Relaxed structures: Nb3Ge

One point defect at a time was put into Nb3Ge: Ge vacancy; Nb vacancy. The perfect cell has 32 atoms. Its lattice was held, and the atoms relaxed.

A neutral Nb vacancy in Nb3Ge (Pm-3n), 32-atom cell, relaxed in PBE (GPAW):
{"group": "I-4m2", "cell": {"a": 10.307, "c": 10.307}, "sites": [["Ge", "8i", 0, 0.2451, 0.8771], ["Ge", "8i", 0, 0.2518, 0.3763], ["Nb", "2a", 0, 0, 0], ["Nb", "2b", 0, 0, 0.5], ["Nb", "2c", 0, 0.5, 0.25], ["Nb", "4e", 0, 0, 0.2498], ["Nb", "4f", 0, 0.5, 0.5192], ["Nb", "16j", 0.1243, 0.2517, 0.1249], ["Nb", "16j", 0.126, 0.2472, 0.6247]]}
